Relaxed structures: ZnSiAs2

In ZnSiAs2, one Si atom in 8 was replaced by V or Fe. All runs used one cell of 32 atoms, in which the atoms and the lattice relaxed.

ZnSiAs2 (I-42d), relaxed in CAM-B3LYP:
{"group": "I-42d", "cell": {"a": 5.62, "c": 10.971}, "sites": [["As", "8d", 0.2347, 0.75, 0.625], ["Si", "4b", 0, 0, 0.5], ["Zn", "4a", 0, 0, 0]]}

V substituting for Si in ZnSiAs2 (I-42d), 1 in 8, spin-polarized, relaxed in r2SCAN:
{"group": "I-4", "cell": {"a": 7.928, "c": 21.981}, "sites": [["As", "8g", 0.0042, 0.2527, 0.1894], ["As", "8g", 0.0045, 0.7565, 0.9379], ["As", "8g", 0.007, 0.2586, 0.6866], ["As", "8g", 0.0123, 0.7565, 0.4352], ["Si", "2a", 0, 0, 0], ["Si", "2c", 0, 0.5, 0.25], ["Si", "2d", 0, 0.5, 0.75], ["Si", "8g", 0.2456, 0.2458, 0.1262], ["V", "2b", 0, 0, 0.5], ["Zn", "4e", 0, 0, 0.2531], ["Zn", "4f", 0, 0.5, 0.0009], ["Zn", "8g", 0.2478, 0.7493, 0.1252]]}

V substituting for Si in ZnSiAs2 (I-42d), 1 in 8, spin-polarized, relaxed in PBEsol:
{"group": "I-4", "cell": {"a": 7.899, "c": 21.91}, "sites": [["As", "8g", 0.0027, 0.2515, 0.1894], ["As", "8g", 0.0031, 0.7552, 0.9379], ["As", "8g", 0.0058, 0.2576, 0.6864], ["As", "8g", 0.0121, 0.7571, 0.4359], ["Si", "2a", 0, 0, 0], ["Si", "2c", 0, 0.5, 0.25], ["Si", "2d", 0, 0.5, 0.75], ["Si", "8g", 0.2453, 0.2455, 0.1261], ["V", "2b", 0, 0, 0.5], ["Zn", "4e", 0, 0, 0.2532], ["Zn", "4f", 0, 0.5, 0.0011], ["Zn", "8g", 0.2478, 0.7484, 0.1248]]}

V substituting for Si in ZnSiAs2 (I-42d), 1 in 8, spin-polarized, relaxed in r2SCAN+rVV10:
{"group": "I-4", "cell": {"a": 7.9, "c": 21.909}, "sites": [["As", "8g", 0.0038, 0.2523, 0.1895], ["As", "8g", 0.0041, 0.7562, 0.9379], ["As", "8g", 0.0067, 0.2584, 0.6865], ["As", "8g", 0.0122, 0.7562, 0.4352], ["Si", "2a", 0, 0, 0], ["Si", "2c", 0, 0.5, 0.25], ["Si", "2d", 0, 0.5, 0.75], ["Si", "8g", 0.2454, 0.2456, 0.1262], ["V", "2b", 0, 0, 0.5], ["Zn", "4e", 0, 0, 0.2532], ["Zn", "4f", 0, 0.5, 0.0009], ["Zn", "8g", 0.2478, 0.7492, 0.1251]]}

V substituting for Si in ZnSiAs2 (I-42d), 1 in 8, spin-polarized, relaxed in CAM-B3LYP:
{"group": "I-4", "cell": {"a": 7.943, "c": 22.118}, "sites": [["As", "8g", 0.006, 0.2545, 0.1891], ["As", "8g", 0.0062, 0.758, 0.9376], ["As", "8g", 0.008, 0.2597, 0.6869], ["As", "8g", 0.0126, 0.7574, 0.4349], ["Si", "2a", 0, 0, 0], ["Si", "2c", 0, 0.5, 0.25], ["Si", "2d", 0, 0.5, 0.75], ["Si", "8g", 0.2463, 0.7535, 0.8737], ["V", "2b", 0, 0, 0.5], ["Zn", "4e", 0, 0, 0.2525], ["Zn", "4f", 0, 0.5, 0.0001], ["Zn", "8g", 0.2481, 0.7502, 0.1255]]}

V substituting for Si in ZnSiAs2 (I-42d), 1 in 8, spin-polarized, relaxed in HSE06:
{"group": "I-4", "cell": {"a": 7.958, "c": 22.034}, "sites": [["As", "8g", 0.0056, 0.254, 0.1894], ["As", "8g", 0.0059, 0.7578, 0.9378], ["As", "8g", 0.0081, 0.26, 0.6867], ["As", "8g", 0.0139, 0.7578, 0.4349], ["Si", "2a", 0, 0, 0], ["Si", "2c", 0, 0.5, 0.25], ["Si", "2d", 0, 0.5, 0.75], ["Si", "8g", 0.2455, 0.7542, 0.8737], ["V", "2b", 0, 0, 0.5], ["Zn", "4e", 0, 0, 0.2531], ["Zn", "4f", 0, 0.5, 0.0006], ["Zn", "8g", 0.2478, 0.7495, 0.1252]]}

Fe substituting for Si in ZnSiAs2 (I-42d), 1 in 8, spin-polarized, relaxed in r2SCAN:
{"group": "I-4", "cell": {"a": 7.909, "c": 22.011}, "sites": [["As", "8g", 0.0053, 0.2529, 0.1892], ["As", "8g", 0.0061, 0.7559, 0.9378], ["As", "8g", 0.0066, 0.258, 0.6866], ["As", "8g", 0.0079, 0.7564, 0.4356], ["Fe", "2b", 0, 0, 0.5], ["Si", "2a", 0, 0, 0], ["Si", "2c", 0, 0.5, 0.25], ["Si", "2d", 0, 0.5, 0.75], ["Si", "8g", 0.2465, 0.2494, 0.1255], ["Zn", "4e", 0, 0, 0.2528], ["Zn", "4f", 0, 0.5, 0.0012], ["Zn", "8g", 0.2473, 0.7503, 0.1253]]}

Fe substituting for Si in ZnSiAs2 (I-42d), 1 in 8, spin-polarized, relaxed in PBEsol:
{"group": "I-4", "cell": {"a": 7.882, "c": 21.873}, "sites": [["As", "8g", 0.0043, 0.2525, 0.1886], ["As", "8g", 0.0048, 0.7544, 0.9381], ["As", "8g", 0.0053, 0.2566, 0.6865], ["As", "8g", 0.007, 0.7607, 0.4377], ["Fe", "2b", 0, 0, 0.5], ["Si", "2a", 0, 0, 0], ["Si", "2c", 0, 0.5, 0.25], ["Si", "2d", 0, 0.5, 0.75], ["Si", "8g", 0.2473, 0.2502, 0.1249], ["Zn", "4e", 0, 0, 0.2524], ["Zn", "4f", 0, 0.5, 0.0019], ["Zn", "8g", 0.2476, 0.7491, 0.1247]]}

Fe substituting for Si in ZnSiAs2 (I-42d), 1 in 8, spin-polarized, relaxed in r2SCAN+rVV10:
{"group": "I-4", "cell": {"a": 7.881, "c": 21.937}, "sites": [["As", "8g", 0.0051, 0.2526, 0.1893], ["As", "8g", 0.0058, 0.7556, 0.9379], ["As", "8g", 0.0063, 0.2578, 0.6866], ["As", "8g", 0.0075, 0.7563, 0.4357], ["Fe", "2b", 0, 0, 0.5], ["Si", "2a", 0, 0, 0], ["Si", "2c", 0, 0.5, 0.25], ["Si", "2d", 0, 0.5, 0.75], ["Si", "8g", 0.2465, 0.2494, 0.1254], ["Zn", "4e", 0, 0, 0.2529], ["Zn", "4f", 0, 0.5, 0.0012], ["Zn", "8g", 0.2473, 0.7503, 0.1253]]}

Fe substituting for Si in ZnSiAs2 (I-42d), 1 in 8, spin-polarized, relaxed in CAM-B3LYP:
{"group": "I-4", "cell": {"a": 7.921, "c": 22.21}, "sites": [["As", "8g", 0.0065, 0.254, 0.1895], ["As", "8g", 0.0073, 0.7576, 0.9376], ["As", "8g", 0.0078, 0.2593, 0.6869], ["As", "8g", 0.0084, 0.7556, 0.4342], ["Fe", "2b", 0, 0, 0.5], ["Si", "2a", 0, 0, 0], ["Si", "2c", 0, 0.5, 0.25], ["Si", "2d", 0, 0.5, 0.75], ["Si", "8g", 0.2464, 0.2486, 0.126], ["Zn", "4e", 0, 0, 0.2527], ["Zn", "4f", 0, 0.5, 0.0001], ["Zn", "8g", 0.2472, 0.7515, 0.1259]]}

Fe substituting for Si in ZnSiAs2 (I-42d), 1 in 8, spin-polarized, relaxed in HSE06:
{"group": "I-4", "cell": {"a": 7.934, "c": 22.141}, "sites": [["As", "8g", 0.0066, 0.2536, 0.1897], ["As", "8g", 0.0074, 0.7575, 0.9377], ["As", "8g", 0.0079, 0.2598, 0.6866], ["As", "8g", 0.0087, 0.756, 0.4343], ["Fe", "2b", 0, 0, 0.5], ["Si", "2a", 0, 0, 0], ["Si", "2c", 0, 0.5, 0.25], ["Si", "2d", 0, 0.5, 0.75], ["Si", "8g", 0.2461, 0.2486, 0.1259], ["Zn", "4e", 0, 0, 0.2533], ["Zn", "4f", 0, 0.5, 0.0007], ["Zn", "8g", 0.2467, 0.7514, 0.1258]]}
